Relaxed structures: CSiO4

In CSiO4, one O atom in 16 (1-fold site) was replaced by P or As. All runs used one cell of 24 atoms, in which the atoms and the lattice relaxed.

P substituting for O (1-fold site) in CSiO4 (I41md), 1 in 16, spin-polarized, relaxed in r2SCAN (VASP):
24
Lattice="-3.9189 -0.006 -3.9189 -3.9006 0 3.9006 0.0059 7.6938 0.0059" pbc="T T T"
C -3.908 1.345 -3.908
Si -3.901 4.528 -3.901
O -4.706 1.377 -3.06
O -3.04 7.059 -3.04
O -2.948 3.531 -2.948
O -4.901 5.389 -2.836
C -2.212 7.032 -2.212
C -5.852 3.174 -1.951
Si -1.941 2.649 -1.941
Si -5.81 6.454 -1.909
O -5.032 3.164 -1.132
P -1.088 6.945 -1.088
O -2.911 1.662 -0.976
O -6.737 5.389 -1
O -0.931 3.531 -0.931
O -4.822 7.38 -0.922
O -6.96 1.377 -0.805
O -3.084 4.998 -0.823
Si -3.885 0.737 0.015
C -3.903 4.982 -0.002
O -4.724 4.998 0.816
O -4.877 1.662 0.99
O -2.903 7.382 0.997
O -2.753 3.18 1.147

P substituting for O (1-fold site) in CSiO4 (I41md), 1 in 16, spin-polarized, relaxed in PBEsol (VASP):
24
Lattice="-3.9192 -0.0055 -3.9192 -3.8872 0 3.8872 0.0054 7.7135 0.0054" pbc="T T T"
C -3.911 1.341 -3.911
Si -3.9 4.529 -3.9
O -4.711 1.383 -3.054
O -3.055 7.077 -3.055
O -2.946 3.533 -2.946
O -4.902 5.394 -2.847
C -2.221 7.063 -2.221
C -5.843 3.191 -1.956
Si -1.941 2.647 -1.941
Si -5.807 6.466 -1.919
O -5.018 3.183 -1.131
P -1.086 6.988 -1.086
O -2.906 1.654 -0.978
O -6.734 5.394 -1.015
O -0.931 3.533 -0.931
O -4.819 7.389 -0.931
O -6.941 1.383 -0.824
O -3.064 5.035 -0.829
Si -3.878 0.716 0.009
C -3.89 5.018 -0.003
O -4.716 5.035 0.823
O -4.865 1.654 0.981
O -2.899 7.388 0.988
O -2.75 3.193 1.137

As substituting for O (1-fold site) in CSiO4 (I41md), 1 in 16, spin-polarized, relaxed in r2SCAN (VASP):
24
Lattice="-3.9305 0.0028 -3.9305 -3.8874 0 3.8874 -0.0026 7.7643 -0.0026" pbc="T T T"
C -3.916 1.411 -3.916
Si -3.902 4.551 -3.902
O -3.153 7.176 -3.153
O -4.718 1.434 -3.071
O -2.946 3.557 -2.946
O -4.9 5.426 -2.846
C -2.326 7.125 -2.326
C -5.851 3.219 -1.964
Si -1.939 2.668 -1.939
Si -5.81 6.503 -1.922
O -5.031 3.205 -1.144
As -1.116 7.011 -1.116
O -2.911 1.679 -0.973
O -6.733 5.426 -1.013
O -0.928 3.557 -0.928
O -4.826 7.443 -0.939
O -6.959 1.434 -0.831
O -3.075 5.038 -0.828
Si -3.875 0.725 0.012
C -3.895 5.018 -0.008
O -4.716 5.038 0.812
O -4.86 1.679 0.977
O -2.892 7.436 0.996
O -2.741 3.221 1.146

As substituting for O (1-fold site) in CSiO4 (I41md), 1 in 16, spin-polarized, relaxed in PBEsol (VASP):
24
Lattice="-3.9352 -0.0005 -3.9352 -3.8906 0 3.8906 0.0007 7.7511 0.0007" pbc="T T T"
Si -3.912 4.539 -3.912
O -4.726 1.426 -3.068
O -3.142 7.144 -3.142
O -2.952 3.55 -2.952
O -4.91 5.41 -2.848
C -2.31 7.125 -2.31
C -5.856 3.213 -1.966
Si -1.946 2.66 -1.946
Si -5.815 6.49 -1.925
O -5.031 3.203 -1.14
As -1.087 7.007 -1.087
O -2.916 1.669 -0.978
O -6.739 5.41 -1.019
O -0.933 3.546 -0.933
O -4.83 7.424 -0.939
O -6.959 1.426 -0.836
O -3.069 5.048 -0.831
Si -3.881 0.717 0.009
C -0.002 1.377 -0.002
C -3.896 5.024 -0.006
O -4.721 5.048 0.822
O -4.868 1.669 0.975
O -2.895 7.418 0.995
O -2.747 3.215 1.143
